Relaxed structures: Ga2AlP3

One point defect at a time was put into Ga2AlP3: P-on-Al antisite; Ga interstitial; H interstitial. The perfect cell has 30 atoms. Its lattice was held, and the atoms relaxed.

A neutral P-on-Al antisite in Ga2AlP3 (Imm2), 30-atom cell, relaxed in PBEsol (VASP):
30
Lattice="-5.7821 5.7809 -2.7239 5.7821 5.7809 2.7239 7.7095 0 -5.4478" pbc="T T T"
P 3.851 3.849 -6.816
P 3.851 7.713 -6.816
Al 3.847 5.781 -5.453
Al 0.002 5.781 -5.443
Al 7.699 5.781 -5.449
P 5.786 1.931 -4.085
P -1.922 5.781 -4.077
P 1.927 5.781 -4.081
P 5.773 5.781 -4.089
P 5.786 9.631 -4.085
P 9.589 5.781 -4.05
Ga -1.931 3.849 -2.719
Ga 9.643 3.841 -2.717
Ga 1.915 3.858 -2.725
Ga 5.796 3.861 -2.73
Ga -1.931 7.712 -2.719
Ga 1.915 7.703 -2.725
Ga 5.796 7.701 -2.73
Ga 9.643 7.721 -2.717
P 3.856 3.833 -1.388
P 7.715 3.847 -1.363
P -0.005 3.851 -1.364
P -0.005 7.711 -1.364
P 3.856 7.729 -1.388
P 7.715 7.715 -1.363
Ga -0.003 1.933 -0.001
P 3.853 5.781 0.004
Al 7.727 5.781 -0.007
Ga -0.003 9.628 -0.001
P 5.829 5.781 1.383

A neutral Ga interstitial in Ga2AlP3 (Imm2), 30-atom cell, relaxed in PBEsol (VASP):
31
Lattice="-5.7821 5.7809 -2.7239 5.7821 5.7809 2.7239 7.7095 0 -5.4478" pbc="T T T"
P 3.857 3.842 -6.792
P 3.857 7.719 -6.792
Al 3.815 5.781 -5.466
Ga 7.719 1.948 -5.406
Al -0.011 5.781 -5.432
Ga 7.719 9.614 -5.406
Al 7.596 5.781 -5.349
P 5.787 1.921 -4.073
P -1.915 5.781 -4.062
P 1.913 5.781 -4.078
P 9.664 5.781 -4.088
P 5.787 9.641 -4.073
P 5.678 5.781 -4.05
Ga 1.916 3.636 -2.838
Ga 1.916 7.926 -2.838
Ga 5.737 3.842 -2.743
Ga -1.943 3.866 -2.703
Ga 9.684 3.863 -2.739
Ga -1.943 7.695 -2.703
Ga 5.737 7.719 -2.743
Ga 9.684 7.699 -2.739
P 7.711 3.975 -1.472
P 7.711 7.587 -1.472
P -0.01 3.841 -1.353
Ga 1.94 5.781 -1.439
P -0.01 7.72 -1.353
P 3.85 3.831 -1.349
P 3.85 7.731 -1.349
Al 7.742 5.781 0.027
Al 3.999 5.781 0.089
P 5.878 5.781 1.446

A neutral H interstitial in Ga2AlP3 (Imm2), 30-atom cell, relaxed in PBEsol (VASP):
31
Lattice="-5.7821 5.7809 -2.7239 5.7821 5.7809 2.7239 7.7095 0 -5.4478" pbc="T T T"
P 3.872 3.839 -6.829
P 3.849 7.72 -6.813
Al -0.076 5.792 -5.472
Al 3.925 5.765 -5.498
Ga 7.7 1.95 -5.436
Al 7.729 5.8 -5.401
Ga 7.689 9.683 -5.403
P 1.93 5.543 -4.25
P 5.783 1.956 -4.07
P -1.937 5.807 -4.052
P 5.787 5.802 -4.062
P 5.746 9.646 -4.074
P 9.643 5.806 -4.045
H 1.949 6.757 -3.439
Ga 1.928 3.802 -2.681
Ga 9.642 3.85 -2.736
Ga -1.89 3.886 -2.689
Ga 5.756 3.871 -2.714
Ga -1.934 7.741 -2.722
Ga 5.792 7.731 -2.722
Ga 9.643 7.737 -2.698
Ga 1.924 8.326 -2.308
P 7.707 3.936 -1.401
P 7.709 7.716 -1.355
P 0.023 3.887 -1.321
P 3.851 3.883 -1.345
P 3.913 7.745 -1.311
P -0.058 7.751 -1.296
Al 3.844 5.802 0.034
Al 7.703 5.802 0.027
P 5.775 5.805 1.383
